Relaxed structures: YVGe

Films of YVGe with (100) faces were cut to different thicknesses. Each has the bulk's composition, and bare surfaces. Indices refer to the conventional cell of the ordered crystal (P4/nmm). The in-plane lattice was held at the bulk's, and all atoms relaxed.

The (100) surface of YVGe (P4/nmm), 3.9 Å film, spin-polarized, relaxed in r2SCAN:
6
Lattice="3.8867 0 0 0 7.7247 0 0 0 14.9296" pbc="T T F"
Y 0 5.034 6.423
Ge 0 1.899 6.635
V 1.943 0.214 6.697
V 0 7.51 8.233
Ge 1.943 5.826 8.295
Y 1.943 2.691 8.507

The (100) surface of YVGe (P4/nmm), 3.9 Å film, spin-polarized, relaxed in PBEsol:
6
Lattice="3.8591 0 0 0 7.5965 0 0 0 14.9296" pbc="T T F"
Y 0 4.935 6.423
V 1.93 0.173 6.697
Ge 0 1.83 6.669
V 0 7.424 8.233
Ge 1.93 5.767 8.261
Y 1.93 2.662 8.507

The (100) surface of YVGe (P4/nmm), 5.8 Å film, spin-polarized, relaxed in r2SCAN (doubtful):
9
Lattice="3.8867 0 0 0 7.7247 0 0 0 16.8592" pbc="T T F"
Y 0 5.052 6.414
Ge 0 1.756 6.493
V 1.943 0.064 6.717
Y 1.943 2.758 8.43
Ge 1.943 5.801 8.43
V 0 7.667 8.43
V 1.943 0.064 10.142
Ge 0 1.756 10.366
Y 0 5.052 10.445

The (100) surface of YVGe (P4/nmm), 5.8 Å film, spin-polarized, relaxed in PBEsol:
9
Lattice="3.8591 0 0 0 7.5965 0 0 0 16.8592" pbc="T T F"
Y 0 5.076 6.378
Ge 0 1.698 6.509
V 1.93 0.037 6.89
Y 1.93 2.693 8.43
Ge 1.93 5.628 8.43
V 0 7.528 8.43
V 1.93 0.037 9.969
Ge 0 1.698 10.351
Y 0 5.076 10.481

The (100) surface of YVGe (P4/nmm), 7.7 Å film, spin-polarized, relaxed in r2SCAN (doubtful):
12
Lattice="3.8867 0 0 0 7.7247 0 0 0 18.7887" pbc="T T F"
Y 0 5.259 6.427
Ge 0 1.621 6.458
V 1.943 0.078 6.834
Y 1.943 2.767 8.272
Ge 1.943 5.838 8.499
V 0 7.668 8.569
V 1.943 0.057 10.219
Ge 0 1.886 10.29
Y 0 4.957 10.516
V 0 7.647 11.955
Ge 1.943 6.103 12.331
Y 1.943 2.466 12.362

The (100) surface of YVGe (P4/nmm), 7.7 Å film, spin-polarized, relaxed in PBEsol:
12
Lattice="3.8591 0 0 0 7.5965 0 0 0 18.7887" pbc="T T F"
Ge 0 1.541 6.436
Y 0 5.325 6.394
V 1.93 0.058 6.93
Y 1.93 2.701 8.232
Ge 1.93 5.7 8.523
V 0 7.543 8.605
V 1.93 0.053 10.184
Ge 0 1.896 10.266
Y 0 4.896 10.556
V 0 7.538 11.859
Y 1.93 2.272 12.394
Ge 1.93 6.056 12.353
